Relaxed structures: PdNi2Si2

In PdNi2Si2, a fraction x of the Ni atoms was replaced by Pt. Every composition used one cell of 10 atoms with 4 of these sites, and the atoms and the lattice relaxed.

PdNi2Si2 (P4/mbm), relaxed in PBEsol (our DFT code):
{"group": "P4/mbm", "cell": {"a": 6.527, "c": 2.775}, "sites": [["Ni", "4g", 0.1398, 0.6398, 0], ["Pd", "2b", 0, 0, 0.5], ["Si", "4h", 0.1508, 0.3492, 0.5]]}

PdNi2Si2 (P4/mbm), relaxed in mBEEF (VASP):
{"group": "P4/mbm", "cell": {"a": 6.481, "c": 2.785}, "sites": [["Ni", "4g", 0.1395, 0.6395, 0], ["Pd", "2b", 0, 0, 0.5], ["Si", "4h", 0.1507, 0.3493, 0.5]]}

PdNi2Si2 (P4/mbm), relaxed in HSE06 (our DFT code):
{"group": "P4/mbm", "cell": {"a": 6.469, "c": 2.834}, "sites": [["Ni", "4g", 0.1417, 0.6417, 0], ["Pd", "2b", 0, 0, 0.5], ["Si", "4h", 0.1474, 0.3526, 0.5]]}

Pd2Ni3PtSi4 (Amm2), relaxed in PBEsol (our DFT code):
{"group": "Amm2", "cell": {"a": 2.836, "b": 9.322, "c": 9.435}, "sites": [["Ni", "2a", 0, 0, 0.3563], ["Ni", "4d", 0, 0.1376, 0.0034], ["Pd", "4e", 0.5, 0.2443, 0.2505], ["Pt", "2a", 0, 0, 0.6401], ["Si", "2b", 0.5, 0, 0.1527], ["Si", "2b", 0.5, 0, 0.8599], ["Si", "4e", 0.5, 0.1581, 0.4916]]}

PdNiPtSi2 (Pmc21), relaxed in PBEsol (our DFT code):
{"group": "Pmc2_1", "cell": {"a": 2.901, "b": 6.76, "c": 6.682}, "sites": [["Ni", "2a", 0, 0.3971, 0.1381], ["Pd", "2b", 0.5, 0.2646, 0.4956], ["Pt", "2a", 0, 0.1121, 0.8606], ["Si", "2b", 0.5, 0.1171, 0.1592], ["Si", "2b", 0.5, 0.4127, 0.8464]]}

PdNiPtSi2 (Pmc21), relaxed in mBEEF (VASP):
{"group": "Pmc2_1", "cell": {"a": 2.908, "b": 6.708, "c": 6.627}, "sites": [["Ni", "2a", 0, 0.3979, 0.139], ["Pd", "2b", 0.5, 0.2671, 0.4938], ["Pt", "2a", 0, 0.1117, 0.8612], ["Si", "2b", 0.5, 0.1168, 0.1588], ["Si", "2b", 0.5, 0.41, 0.847]]}

PdNiPtSi2 (Pmc21), relaxed in HSE06 (our DFT code):
{"group": "Pmc2_1", "cell": {"a": 2.956, "b": 6.698, "c": 6.643}, "sites": [["Ni", "2a", 0, 0.3983, 0.1409], ["Pd", "2b", 0.5, 0.2639, 0.4941], ["Pt", "2a", 0, 0.112, 0.86], ["Si", "2b", 0.5, 0.1185, 0.1558], ["Si", "2b", 0.5, 0.4099, 0.8492]]}

Pd2NiPt3Si4 (Amm2), relaxed in PBEsol (our DFT code):
{"group": "Amm2", "cell": {"a": 2.969, "b": 9.625, "c": 9.557}, "sites": [["Ni", "2a", 0, 0, 0.8577], ["Pd", "4e", 0.5, 0.2446, 0.754], ["Pt", "2a", 0, 0, 0.1362], ["Pt", "4d", 0, 0.1441, 0.503], ["Si", "2b", 0.5, 0, 0.348], ["Si", "2b", 0.5, 0, 0.6633], ["Si", "4e", 0.5, 0.1472, 0.9904]]}

PdPt2Si2 (P4/mbm), relaxed in mBEEF (VASP):
{"group": "P4/mbm", "cell": {"a": 6.804, "c": 3.011}, "sites": [["Pd", "2b", 0, 0, 0.5], ["Pt", "4g", 0.1426, 0.6426, 0], ["Si", "4h", 0.1523, 0.3477, 0.5]]}
